Computed properties of SiAs2O7 (P21/c)

SiAs2O7 was derived from SiP2O7 (P21/c) by replacing P by As.

PBEsol: plane-wave DFT (VASP), gave the structure
HSE06: hybrid DFT (VASP), at the PBEsol geometry
MACE-MPA-0: machine-learned potential, relaxed for itself

Computing times, on virtual CPUs of a shared server
Method | k-points | One run
PBEsol (VASP) | 5×3×3 | not given
r2SCAN (GPAW) | 5×3×3 | 5 min on 6 CPUs
HSE06 (VASP) | 3×2×2 | not given
MACE-MPA-0 | n/a | 1 s on 1 CPU
One run is the wall time to compute the 20-atom cell from scratch, at fixed geometry with those k-points, plus any analysis of its bands, orbitals and charges, which differs between methods.

The crystal is monoclinic (P21/c). Its primitive cell in POSCAR format:
SiAs2O7
1.0
4.5506 0 -0.0463
0 7.4465 0
-1.6407 0 6.3403
O Si As
14 2 4
Direct
0.386 0.9897 0.2426
0.614 0.4897 0.2574
0.614 0.0103 0.7574
0.386 0.5103 0.7426
0.2404 0.3185 0.4082
0.7596 0.8185 0.0918
0.7596 0.6815 0.5918
0.2404 0.1815 0.9082
0.7865 0.1567 0.1153
0.2135 0.6567 0.3847
0.2135 0.8433 0.8847
0.7865 0.3433 0.6153
0 0 0.5
0 0.5 0
0.5 0 0
0.5 0.5 0.5
0.1125 0.1163 0.3049
0.8875 0.6163 0.1951
0.8875 0.8837 0.6951
0.1125 0.3837 0.8049

Property | Method and value
Band gap (eV) | PBEsol gives 2.35, HSE06 gives 4.29
Formation energy (eV/atom) | PBEsol gives −1.579, MACE-MPA-0 gives −1.627
Volume per atom (Å³) | PBEsol gives 10.71, MACE-MPA-0 gives 11.25
Bulk modulus (GPa) | MACE-MPA-0 gives 114
Harmonic-mean electron mass (m_e) | PBEsol gives 0.436

In PBEsol the gap is direct; the valence edge is mainly O p; the conduction edge is mainly O p, As s and O s.

At 0 K, MACE-MPA-0 finds no imaginary vibration in a supercell of 80 atoms.